Relaxed structures: Ga2AlAs3

Biaxial strain was applied to Ga2AlAs3 in the (001) plane. Positive strain is tensile. The atoms and the rest of the lattice relaxed, so that the only stress is the imposed one.

Ga2AlAs3 (Imm2), +1.5% biaxial strain in the (001) plane, relaxed in PBEsol (GPAW):
{"group": "Imm2", "cell": {"a": 4.088, "b": 12.249, "c": 5.597}, "sites": [["Al", "2a", 0, 0, 0.9994], ["As", "2b", 0, 0.5, 0.2515], ["As", "4d", 0, 0.1664, 0.2495], ["Ga", "4d", 0, 0.3333, 0.0001]]}

Ga2AlAs3 (Imm2), +3% biaxial strain in the (001) plane, relaxed in PBEsol (GPAW):
{"group": "Imm2", "cell": {"a": 4.149, "b": 12.43, "c": 5.511}, "sites": [["Al", "2a", 0, 0, 0.9995], ["As", "2b", 0, 0.5, 0.252], ["As", "4d", 0, 0.1665, 0.2493], ["Ga", "4d", 0, 0.3334, 0]]}

Ga2AlAs3 (Imm2), +4.5% biaxial strain in the (001) plane, relaxed in PBEsol (GPAW):
{"group": "Imm2", "cell": {"a": 4.209, "b": 12.611, "c": 5.422}, "sites": [["Al", "2a", 0, 0, 0.9996], ["As", "2b", 0, 0.5, 0.2526], ["As", "4d", 0, 0.1666, 0.249], ["Ga", "4d", 0, 0.3335, 0.9999]]}

Ga2AlAs3 (Imm2), +4.5% biaxial strain in the (001) plane, other dimensions held, relaxed in PBEsol (GPAW):
{"group": "Imm2", "cell": {"a": 4.209, "b": 12.611, "c": 5.681}, "sites": [["Al", "2a", 0, 0, 0.9995], ["As", "2b", 0, 0.5, 0.2518], ["As", "4d", 0, 0.1665, 0.2494], ["Ga", "4d", 0, 0.3333, 0]]}
